Relaxed structures: Hf3Zr3CN5

A uniaxial stress strained Hf3Zr3CN5 along [100]. Positive strain is tensile. Indices refer to the conventional cell of the ordered crystal (Cm). The atoms and the rest of the lattice relaxed, so that the only stress is the imposed one.

Hf3Zr3CN5 (Cm), relaxed in TPSS (VASP):
{"group": "Cm", "cell": {"a": 12.257, "b": 3.183, "c": 7.782, "beta": 108.18}, "sites": [["C", "2a", 0.4999, 0.5, 0.9974], ["Hf", "2a", 0.0261, 0.5, 0.8072], ["Hf", "2a", 0.1935, 0, 0.1397], ["Hf", "2a", 0.3063, 0.5, 0.8599], ["N", "2a", 0.0007, 0.5, 0.5028], ["N", "2a", 0.1671, 0.5, 0.3328], ["N", "2a", 0.1696, 0, 0.8361], ["N", "2a", 0.3285, 0.5, 0.1622], ["N", "2a", 0.3344, 0, 0.6689], ["Zr", "2a", 0.1396, 0, 0.5286], ["Zr", "2a", 0.3608, 0.5, 0.4721], ["Zr", "2a", 0.4735, 0, 0.1923]]}

Hf3Zr3CN5 (Cm), +1% uniaxial strain along [100], relaxed in PBE (VASP):
{"group": "Cm", "cell": {"a": 12.389, "b": 3.184, "c": 7.766, "beta": 108.17}, "sites": [["C", "2a", 0.4999, 0.5, 0.9975], ["Hf", "2a", 0.0258, 0.5, 0.8072], ["Hf", "2a", 0.1932, 0, 0.1396], ["Hf", "2a", 0.3066, 0.5, 0.86], ["N", "2a", 0.0007, 0.5, 0.5029], ["N", "2a", 0.1672, 0.5, 0.3328], ["N", "2a", 0.1698, 0, 0.8362], ["N", "2a", 0.3283, 0.5, 0.1623], ["N", "2a", 0.3344, 0, 0.6689], ["Zr", "2a", 0.1397, 0, 0.5286], ["Zr", "2a", 0.3606, 0.5, 0.4719], ["Zr", "2a", 0.4739, 0, 0.1922]]}

Hf3Zr3CN5 (Cm), +2% uniaxial strain along [100], relaxed in PBE (VASP):
{"group": "Cm", "cell": {"a": 12.512, "b": 3.18, "c": 7.74, "beta": 108.2}, "sites": [["C", "2a", 0.0001, 0, 0.0026], ["Hf", "2a", 0.1932, 0, 0.1399], ["Hf", "2a", 0.307, 0.5, 0.8605], ["Hf", "2a", 0.4742, 0, 0.193], ["N", "2a", 0.1657, 0.5, 0.331], ["N", "2a", 0.1717, 0, 0.8376], ["N", "2a", 0.3301, 0.5, 0.1639], ["N", "2a", 0.3328, 0, 0.6673], ["N", "2a", 0.4994, 0, 0.4971], ["Zr", "2a", 0.0261, 0.5, 0.8076], ["Zr", "2a", 0.1395, 0, 0.5281], ["Zr", "2a", 0.3602, 0.5, 0.4714]]}

Hf3Zr3CN5 (Cm), +3% uniaxial strain along [100], relaxed in PBE (VASP):
{"group": "Cm", "cell": {"a": 12.634, "b": 3.177, "c": 7.714, "beta": 108.21}, "sites": [["C", "2a", 0.0001, 0, 0.0027], ["Hf", "2a", 0.193, 0, 0.1396], ["Hf", "2a", 0.3072, 0.5, 0.8607], ["Hf", "2a", 0.4741, 0, 0.1932], ["N", "2a", 0.1657, 0.5, 0.331], ["N", "2a", 0.1716, 0, 0.8374], ["N", "2a", 0.3301, 0.5, 0.1639], ["N", "2a", 0.3328, 0, 0.6674], ["N", "2a", 0.4994, 0, 0.4971], ["Zr", "2a", 0.0261, 0.5, 0.8074], ["Zr", "2a", 0.1396, 0, 0.5282], ["Zr", "2a", 0.3602, 0.5, 0.4713]]}

Hf3Zr3CN5 (Cm), +3% uniaxial strain along [100], relaxed in TPSS (VASP):
{"group": "Cm", "cell": {"a": 12.629, "b": 3.17, "c": 7.709, "beta": 108.31}, "sites": [["C", "2a", 0.0001, 0, 0.0028], ["Hf", "2a", 0.1931, 0, 0.1396], ["Hf", "2a", 0.3071, 0.5, 0.8608], ["Hf", "2a", 0.4738, 0, 0.1933], ["N", "2a", 0.1658, 0.5, 0.331], ["N", "2a", 0.1715, 0, 0.8373], ["N", "2a", 0.3303, 0.5, 0.164], ["N", "2a", 0.3328, 0, 0.6674], ["N", "2a", 0.4994, 0, 0.4972], ["Zr", "2a", 0.0264, 0.5, 0.8072], ["Zr", "2a", 0.1395, 0, 0.5282], ["Zr", "2a", 0.3602, 0.5, 0.4713]]}

Hf3Zr3CN5 (Cm), +3% uniaxial strain along [100], other dimensions held, relaxed in PBE (VASP):
{"group": "Cm", "cell": {"a": 12.634, "b": 3.189, "c": 7.815, "beta": 108.63}, "sites": [["C", "2a", 0.0001, 0, 0.0027], ["Hf", "2a", 0.1932, 0, 0.1399], ["Hf", "2a", 0.307, 0.5, 0.8605], ["Hf", "2a", 0.4746, 0, 0.1928], ["N", "2a", 0.1658, 0.5, 0.3308], ["N", "2a", 0.1718, 0, 0.8376], ["N", "2a", 0.33, 0.5, 0.1638], ["N", "2a", 0.3327, 0, 0.6674], ["N", "2a", 0.4994, 0, 0.497], ["Zr", "2a", 0.0258, 0.5, 0.8079], ["Zr", "2a", 0.1396, 0, 0.5281], ["Zr", "2a", 0.3602, 0.5, 0.4713]]}
